Relaxed structures: Ni3Si

In Ni3Si, one Ni atom in 24 was replaced by Ti, Ru or Ir. All runs used one cell of 32 atoms, in which the atoms and the lattice relaxed.

Ti substituting for Ni in Ni3Si (Pm-3m), 1 in 24, relaxed in r2SCAN:
{"group": "P4/mmm", "cell": {"a": 7.005, "c": 6.918}, "sites": [["Ni", "1b", 0, 0, 0.5], ["Ni", "1c", 0.5, 0.5, 0], ["Ni", "1d", 0.5, 0.5, 0.5], ["Ni", "2e", 0, 0.5, 0.5], ["Ni", "2f", 0, 0.5, 0], ["Ni", "8s", 0, 0.2529, 0.2474], ["Ni", "8t", 0.2497, 0.5, 0.2537], ["Si", "4j", 0.2641, 0.2641, 0], ["Si", "4k", 0.2475, 0.2475, 0.5], ["Ti", "1a", 0, 0, 0]]}

Ti substituting for Ni in Ni3Si (Pm-3m), 1 in 24, relaxed in PBEsol:
{"group": "P4/mmm", "cell": {"a": 6.993, "c": 6.913}, "sites": [["Ni", "1b", 0, 0, 0.5], ["Ni", "1c", 0.5, 0.5, 0], ["Ni", "1d", 0.5, 0.5, 0.5], ["Ni", "2e", 0, 0.5, 0.5], ["Ni", "2f", 0, 0.5, 0], ["Ni", "8s", 0, 0.2527, 0.2476], ["Ni", "8t", 0.2497, 0.5, 0.2536], ["Si", "4j", 0.2635, 0.2635, 0], ["Si", "4k", 0.2476, 0.2476, 0.5], ["Ti", "1a", 0, 0, 0]]}

Ti substituting for Ni in Ni3Si (Pm-3m), 1 in 24, relaxed in r2SCAN+rVV10:
{"group": "P4/mmm", "cell": {"a": 6.987, "c": 6.9}, "sites": [["Ni", "1b", 0, 0, 0.5], ["Ni", "1c", 0.5, 0.5, 0], ["Ni", "1d", 0.5, 0.5, 0.5], ["Ni", "2e", 0, 0.5, 0.5], ["Ni", "2f", 0, 0.5, 0], ["Ni", "8s", 0, 0.2529, 0.2474], ["Ni", "8t", 0.2497, 0.5, 0.2537], ["Si", "4j", 0.264, 0.264, 0], ["Si", "4k", 0.2475, 0.2475, 0.5], ["Ti", "1a", 0, 0, 0]]}

Ti substituting for Ni in Ni3Si (Pm-3m), 1 in 24, relaxed in HSE06:
{"group": "P4/mmm", "cell": {"a": 7.011, "c": 6.889}, "sites": [["Ni", "1b", 0, 0, 0.5], ["Ni", "1c", 0.5, 0.5, 0], ["Ni", "1d", 0.5, 0.5, 0.5], ["Ni", "2e", 0, 0.5, 0.5], ["Ni", "2f", 0, 0.5, 0], ["Ni", "8s", 0, 0.252, 0.2451], ["Ni", "8t", 0.2495, 0.5, 0.2541], ["Si", "4j", 0.2661, 0.2661, 0], ["Si", "4k", 0.2464, 0.2464, 0.5], ["Ti", "1a", 0, 0, 0]]}

Ru substituting for Ni in Ni3Si (Pm-3m), 1 in 24, relaxed in r2SCAN:
{"group": "P4/mmm", "cell": {"a": 6.938, "c": 7.011}, "sites": [["Ni", "1b", 0, 0, 0.5], ["Ni", "1c", 0.5, 0.5, 0], ["Ni", "1d", 0.5, 0.5, 0.5], ["Ni", "2e", 0, 0.5, 0.5], ["Ni", "2f", 0, 0.5, 0], ["Ni", "8s", 0, 0.2533, 0.2571], ["Ni", "8t", 0.2506, 0.5, 0.2493], ["Ru", "1a", 0, 0, 0], ["Si", "4j", 0.2516, 0.2516, 0], ["Si", "4k", 0.2512, 0.2512, 0.5]]}

Ru substituting for Ni in Ni3Si (Pm-3m), 1 in 24, relaxed in PBEsol:
{"group": "P4/mmm", "cell": {"a": 6.932, "c": 7.0}, "sites": [["Ni", "1b", 0, 0, 0.5], ["Ni", "1c", 0.5, 0.5, 0], ["Ni", "1d", 0.5, 0.5, 0.5], ["Ni", "2e", 0, 0.5, 0.5], ["Ni", "2f", 0, 0.5, 0], ["Ni", "8s", 0, 0.2532, 0.2567], ["Ni", "8t", 0.2505, 0.5, 0.2495], ["Ru", "1a", 0, 0, 0], ["Si", "4j", 0.2517, 0.2517, 0], ["Si", "4k", 0.2511, 0.2511, 0.5]]}

Ru substituting for Ni in Ni3Si (Pm-3m), 1 in 24, relaxed in r2SCAN+rVV10:
{"group": "P4/mmm", "cell": {"a": 6.921, "c": 6.993}, "sites": [["Ni", "1b", 0, 0, 0.5], ["Ni", "1c", 0.5, 0.5, 0], ["Ni", "1d", 0.5, 0.5, 0.5], ["Ni", "2e", 0, 0.5, 0.5], ["Ni", "2f", 0, 0.5, 0], ["Ni", "8s", 0, 0.2533, 0.257], ["Ni", "8t", 0.2506, 0.5, 0.2494], ["Ru", "1a", 0, 0, 0], ["Si", "4j", 0.2517, 0.2517, 0], ["Si", "4k", 0.2511, 0.2511, 0.5]]}

Ru substituting for Ni in Ni3Si (Pm-3m), 1 in 24, relaxed in HSE06:
{"group": "P4/mmm", "cell": {"a": 6.934, "c": 6.999}, "sites": [["Ni", "1b", 0, 0, 0.5], ["Ni", "1c", 0.5, 0.5, 0], ["Ni", "1d", 0.5, 0.5, 0.5], ["Ni", "2e", 0, 0.5, 0.5], ["Ni", "2f", 0, 0.5, 0], ["Ni", "8s", 0, 0.2529, 0.2576], ["Ni", "8t", 0.2505, 0.5, 0.2485], ["Ru", "1a", 0, 0, 0], ["Si", "4j", 0.2509, 0.2509, 0], ["Si", "4k", 0.2519, 0.2519, 0.5]]}

Ir substituting for Ni in Ni3Si (Pm-3m), 1 in 24, relaxed in r2SCAN:
{"group": "P4/mmm", "cell": {"a": 6.946, "c": 7.008}, "sites": [["Ir", "1a", 0, 0, 0], ["Ni", "1b", 0, 0, 0.5], ["Ni", "1c", 0.5, 0.5, 0], ["Ni", "1d", 0.5, 0.5, 0.5], ["Ni", "2e", 0, 0.5, 0.5], ["Ni", "2f", 0, 0.5, 0], ["Ni", "8s", 0, 0.2537, 0.258], ["Ni", "8t", 0.2507, 0.5, 0.2494], ["Si", "4j", 0.253, 0.253, 0], ["Si", "4k", 0.2515, 0.2515, 0.5]]}

Ir substituting for Ni in Ni3Si (Pm-3m), 1 in 24, relaxed in PBEsol:
{"group": "P4/mmm", "cell": {"a": 6.939, "c": 6.997}, "sites": [["Ir", "1a", 0, 0, 0], ["Ni", "1b", 0, 0, 0.5], ["Ni", "1c", 0.5, 0.5, 0], ["Ni", "1d", 0.5, 0.5, 0.5], ["Ni", "2e", 0, 0.5, 0.5], ["Ni", "2f", 0, 0.5, 0], ["Ni", "8s", 0, 0.2536, 0.2576], ["Ni", "8t", 0.2506, 0.5, 0.2495], ["Si", "4j", 0.2531, 0.2531, 0], ["Si", "4k", 0.2513, 0.2513, 0.5]]}

Ir substituting for Ni in Ni3Si (Pm-3m), 1 in 24, relaxed in r2SCAN+rVV10:
{"group": "P4/mmm", "cell": {"a": 6.929, "c": 6.99}, "sites": [["Ir", "1a", 0, 0, 0], ["Ni", "1b", 0, 0, 0.5], ["Ni", "1c", 0.5, 0.5, 0], ["Ni", "1d", 0.5, 0.5, 0.5], ["Ni", "2e", 0, 0.5, 0.5], ["Ni", "2f", 0, 0.5, 0], ["Ni", "8s", 0, 0.2537, 0.2579], ["Ni", "8t", 0.2506, 0.5, 0.2494], ["Si", "4j", 0.2531, 0.2531, 0], ["Si", "4k", 0.2514, 0.2514, 0.5]]}

Ir substituting for Ni in Ni3Si (Pm-3m), 1 in 24, relaxed in HSE06:
{"group": "P4/mmm", "cell": {"a": 6.939, "c": 7.0}, "sites": [["Ir", "1a", 0, 0, 0], ["Ni", "1b", 0, 0, 0.5], ["Ni", "1c", 0.5, 0.5, 0], ["Ni", "1d", 0.5, 0.5, 0.5], ["Ni", "2e", 0, 0.5, 0.5], ["Ni", "2f", 0, 0.5, 0], ["Ni", "8s", 0, 0.2534, 0.2587], ["Ni", "8t", 0.2507, 0.5, 0.2488], ["Si", "4j", 0.2526, 0.2526, 0], ["Si", "4k", 0.2523, 0.2523, 0.5]]}

Ir substituting for Ni in Ni3Si (Pm-3m), 1 in 24, relaxed in HISS:
{"group": "P4/mmm", "cell": {"a": 6.901, "c": 6.964}, "sites": [["Ir", "1a", 0, 0, 0], ["Ni", "1b", 0, 0, 0.5], ["Ni", "1c", 0.5, 0.5, 0], ["Ni", "1d", 0.5, 0.5, 0.5], ["Ni", "2e", 0, 0.5, 0.5], ["Ni", "2f", 0, 0.5, 0], ["Ni", "8s", 0, 0.2534, 0.259], ["Ni", "8t", 0.2506, 0.5, 0.2487], ["Si", "4j", 0.2529, 0.2529, 0], ["Si", "4k", 0.2525, 0.2525, 0.5]]}
